Relaxed structures: Hf2Ti3CN4

In Hf2Ti3CN4, one Ti atom in 12 (site 2 of 2) was replaced by V, Nb or W. All runs used one cell of 40 atoms, in which the atoms and the lattice relaxed.

Hf2Ti3CN4 (R-3m), relaxed in r2SCAN:
{"group": "R-3m", "cell": {"a": 3.112, "c": 37.677}, "sites": [["C", "3b", 0, 0, 0.5], ["Hf", "6c", 0, 0, 0.2021], ["N", "6c", 0, 0, 0.095], ["N", "6c", 0, 0, 0.3016], ["Ti", "3a", 0, 0, 0], ["Ti", "6c", 0, 0, 0.3959]]}

Hf2Ti3CN4 (R-3m), relaxed in PBEsol:
{"group": "R-3m", "cell": {"a": 3.092, "c": 37.433}, "sites": [["C", "3b", 0, 0, 0.5], ["Hf", "6c", 0, 0, 0.2023], ["N", "6c", 0, 0, 0.0947], ["N", "6c", 0, 0, 0.3017], ["Ti", "3a", 0, 0, 0], ["Ti", "6c", 0, 0, 0.3959]]}

V substituting for Ti (site 2 of 2) in Hf2Ti3CN4 (R-3m), 1 in 12, relaxed in r2SCAN:
{"group": "R-3m", "cell": {"a": 6.216, "c": 37.606}, "sites": [["C", "3b", 0, 0, 0.5], ["C", "9d", 0, 0.5, 0.5], ["Hf", "6c", 0, 0, 0.2024], ["Hf", "18h", 0.0002, 0.5001, 0.7979], ["N", "6c", 0, 0, 0.0947], ["N", "6c", 0, 0, 0.3017], ["N", "18h", 0.0005, 0.5003, 0.0948], ["N", "18h", 0.001, 0.5005, 0.3018], ["Ti", "6c", 0, 0, 0.3965], ["Ti", "9e", 0, 0.5, 0], ["Ti", "18h", 0.0042, 0.5021, 0.6048], ["V", "3a", 0, 0, 0]]}

V substituting for Ti (site 2 of 2) in Hf2Ti3CN4 (R-3m), 1 in 12, relaxed in PBEsol:
{"group": "R-3m", "cell": {"a": 6.175, "c": 37.363}, "sites": [["C", "3b", 0, 0, 0.5], ["C", "9d", 0, 0.5, 0.5], ["Hf", "6c", 0, 0, 0.2025], ["Hf", "18h", 0.0001, 0.5001, 0.7977], ["N", "6c", 0, 0, 0.0945], ["N", "6c", 0, 0, 0.3019], ["N", "18h", 0.0004, 0.5002, 0.698], ["N", "18h", 0.0005, 0.5002, 0.0945], ["Ti", "6c", 0, 0, 0.3963], ["Ti", "9e", 0, 0.5, 0], ["Ti", "18h", 0.0035, 0.5017, 0.6047], ["V", "3a", 0, 0, 0]]}

Nb substituting for Ti (site 2 of 2) in Hf2Ti3CN4 (R-3m), 1 in 12, relaxed in r2SCAN:
{"group": "R-3m", "cell": {"a": 6.237, "c": 37.738}, "sites": [["C", "3b", 0, 0, 0.5], ["C", "9d", 0, 0.5, 0.5], ["Hf", "6c", 0, 0, 0.2021], ["Hf", "18h", 0.0001, 0.5001, 0.798], ["N", "6c", 0, 0, 0.0951], ["N", "6c", 0, 0, 0.3016], ["N", "18h", 0.0004, 0.5002, 0.9047], ["N", "18h", 0.0066, 0.5033, 0.3011], ["Nb", "3a", 0, 0, 0], ["Ti", "6c", 0, 0, 0.3962], ["Ti", "9e", 0, 0.5, 0], ["Ti", "18h", 0.0006, 0.5003, 0.3961]]}

Nb substituting for Ti (site 2 of 2) in Hf2Ti3CN4 (R-3m), 1 in 12, relaxed in PBEsol:
{"group": "R-3m", "cell": {"a": 6.196, "c": 37.496}, "sites": [["C", "3b", 0, 0, 0.5], ["C", "9d", 0, 0.5, 0.5], ["Hf", "6c", 0, 0, 0.2022], ["Hf", "18h", 0.0001, 0.5, 0.7978], ["N", "6c", 0, 0, 0.0949], ["N", "6c", 0, 0, 0.3017], ["N", "18h", 0.0005, 0.5002, 0.905], ["N", "18h", 0.0062, 0.5031, 0.3012], ["Nb", "3a", 0, 0, 0], ["Ti", "6c", 0, 0, 0.3962], ["Ti", "9e", 0, 0.5, 0], ["Ti", "18h", 0.0009, 0.5005, 0.3961]]}

W substituting for Ti (site 2 of 2) in Hf2Ti3CN4 (R-3m), 1 in 12, relaxed in r2SCAN:
{"group": "R-3m", "cell": {"a": 6.227, "c": 37.698}, "sites": [["C", "3b", 0, 0, 0.5], ["C", "9d", 0, 0.5, 0.5], ["Hf", "6c", 0, 0, 0.2022], ["Hf", "18h", 0.0002, 0.5001, 0.798], ["N", "6c", 0, 0, 0.0949], ["N", "6c", 0, 0, 0.3017], ["N", "18h", 0.0003, 0.5001, 0.095], ["N", "18h", 0.0045, 0.5023, 0.3016], ["Ti", "6c", 0, 0, 0.3969], ["Ti", "9e", 0, 0.5, 0], ["Ti", "18h", 0.002, 0.501, 0.6043], ["W", "3a", 0, 0, 0]]}

W substituting for Ti (site 2 of 2) in Hf2Ti3CN4 (R-3m), 1 in 12, relaxed in PBEsol:
{"group": "R-3m", "cell": {"a": 6.185, "c": 37.476}, "sites": [["C", "3b", 0, 0, 0.5], ["C", "9d", 0, 0.5, 0.5], ["Hf", "6c", 0, 0, 0.2023], ["Hf", "18h", 0.0002, 0.5001, 0.7978], ["N", "6c", 0, 0, 0.0947], ["N", "6c", 0, 0, 0.3018], ["N", "18h", 0.0001, 0.5001, 0.0947], ["N", "18h", 0.0035, 0.5017, 0.3017], ["Ti", "6c", 0, 0, 0.3966], ["Ti", "9e", 0, 0.5, 0], ["Ti", "18h", 0.0009, 0.5005, 0.6041], ["W", "3a", 0, 0, 0]]}
